Crystal record: Ti2Pt2SnSi (P-4m2)

This crystal was modelled from Ti2Pt2GeSi (P-4m2; itself made from TiPtGe by substitution) by replacing Ge by Sn.

How was it computed?
We optimised the atoms and lattice with plane-wave r2SCAN in VASP, keeping the symmetry. For comparison we relaxed it with the hybrid HSE06 (VASP), PBEsol (Quantum ESPRESSO) and the machine-learned potential PET-OMAD-S.

Computing times, on virtual CPUs of a shared Intel Xeon server
Method | k-points | One run
r2SCAN (VASP) | 6×6×5 | not given
PBEsol (Quantum ESPRESSO) | 6×6×5 | 3.3 min on 2 CPUs
LAK (VASP) | 6×6×5 | not given
mTASK (VASP) | 6×6×5 | not given
HSE12s (VASP) | 4×4×3 | not given
HSE06 (VASP) | 4×4×3 | not given
PET-OMAD-S | n/a | under 1 s on 1 CPU
PBEsol+DMFT (w2dynamics) | 10×10×8 | not given
One run is the wall time to compute the 6-atom cell from scratch, at fixed geometry with those k-points, plus any analysis of its bands, orbitals and charges, which differs between methods. Semilocal runs correct the energies, forces and stresses of HSE12s (VASP) and HSE06 (VASP) for a coarse k-mesh, and a single run's time leaves them out. DMFT's k-points and times are for primitive cells, which can have fewer atoms, and one run covers its bands and all the iterations of its loop.

Spin-orbit coupling is left out of the properties listed below, though the crystal holds Pt. The HSE06 k-mesh is coarse, which can put its gap about 0.05 eV off.

What does the calculation predict?
Property | r2SCAN | HSE06 | PBEsol | PET-OMAD-S
Band gap (eV) | 0.99 | 1.48 | 0.84 | n/a
Formation energy (eV/atom) | −0.979 | −1.030 | −0.899 | −0.900
Volume per atom (Å³) | 18.30 | 18.06 | 17.96 | 17.99
Bulk modulus (GPa) | n/a | n/a | 165 | 157
Harmonic-mean hole mass (m_e) | 0.71 | 0.66 | 0.74 | n/a
Shear modulus (GPa) | n/a | n/a | 68 | 65

In r2SCAN the gap is direct; the valence edge is mainly Ti d; the conduction edge is mainly Ti d. Dynamical mean-field theory (PBEsol+DMFT in w2dynamics; U = 3.7 eV and J = 0.57 eV on Ti d) describes the paramagnet at 600 K. Such results depend on U and J, and a gap is typically 0.6 eV off. The paramagnet is an insulator, whose states are 59% Ti d just below the gap and 82% just above. It has a gap of about 0.8 eV and no large unscreened d moment.

What is known of its stability?
At 0 K, PBEsol finds no imaginary vibration at the zone centre.

Where are the atoms?
data_Ti2Pt2SnSi
_symmetry_space_group_name_H-M 'P-4m2'
_symmetry_Int_Tables_number 115
_cell_length_a 4.256
_cell_length_b 4.256
_cell_length_c 6.06
_cell_angle_alpha 90
_cell_angle_beta 90
_cell_angle_gamma 90
loop_
_atom_site_label
_atom_site_fract_x
_atom_site_fract_y
_atom_site_fract_z
Si1 0 0 0.5
Ti1 0 0 0
Ti2 0.5 0.5 0.5
Sn1 0.5 0.5 0
Pt1 0.5 0 0.2683